Computed properties of Ca2MgTl4Al2 (C2/m)

This crystal was derived from Ca3Ga4Al2 (C2/m) by replacing Ga by Tl, then replacing 33.3% of the Ca by Mg in an ordered pattern.

VASP relaxed the cell in r2SCAN, with PBE PAW potentials (Mg, Al, Ca_sv, Tl_d), a 450 eV cutoff, Gaussian smearing of 0.1 eV. That geometry also served for BEEF-vdW (VASP). A copy was also relaxed with PBEsol (VASP) and the machine-learned potential MACE-MPA-0.

Computing times, on virtual CPUs of a shared Intel Xeon server
Method | k-points | One run
r2SCAN (VASP) | 8×8×4 | 3.9 min on 6 CPUs
PBEsol (VASP) | 8×8×4 | 3 min on 2 CPUs
BEEF-vdW (VASP) | 8×8×4 | 5.8 min on 2 CPUs
r2SCAN+rVV10 (VASP) | 8×8×4 | 4.9 min on 16 CPUs
MACE-MPA-0 | n/a | under 1 s on 1 CPU
One run is the wall time to compute the 9-atom cell from scratch, at fixed geometry with those k-points, plus any analysis of its bands, orbitals and charges, which differs between methods.

Optical values are for the mean permittivity over polarisations, from direct transitions, broadened by 0.1 eV or more, and lack excitons, local fields and phonons. They have a k-mesh of their own (12×12×6), which can leave them a few per cent off. Free electrons have Gaussian fillings of 0.2 eV here, and an assumed damping of 0.1 eV. In tests on known metals, the reflectance of orange or red light was typically 5 points off, but up to 30 in coloured ones such as copper and gold. In tests on known crystals, the index and extinction at 193 nm were typically 0.1 off, and at times 0.6. BEEF-vdW is a GGA with nonlocal correlation for dispersion forces, fitted with surface chemistry in mind.

The crystal is monoclinic (C2/m). Its primitive cell in POSCAR format:
Ca2MgTl4Al2
1.0
5.7716 -2.3737 -0.606
5.7716 2.3737 -0.606
-3.761 0 8.7461
Al Mg Ca Tl
2 1 2 4
Direct
0.3966 0.3966 0.7305
0.6034 0.6034 0.2695
0 0 0
0.3282 0.3282 0.3166
0.6718 0.6718 0.6834
0.0947 0.0947 0.4232
0.9053 0.9053 0.5768
0.3312 0.3312 0.9825
0.6688 0.6688 0.0175

Formation energy (eV/atom): r2SCAN gives −0.180, PBEsol gives −0.184, MACE-MPA-0 gives −0.135
Volume per atom (Å³): r2SCAN gives 25.42, PBEsol gives 24.75, MACE-MPA-0 gives 26.35
Reflectance at 589 nm (%): r2SCAN gives 66.6, PBEsol gives 70.7, BEEF-vdW gives 69.6
Refractive index at 589 nm: r2SCAN gives 2.80, PBEsol gives 2.49, BEEF-vdW gives 2.46
Extinction coefficient at 193 nm: r2SCAN gives 1.87, PBEsol gives 1.78, BEEF-vdW gives 1.72
Bulk modulus (GPa): MACE-MPA-0 gives 33

It has no band gap in r2SCAN.

At 0 K, MACE-MPA-0 finds a vibration that is very soft or unstable.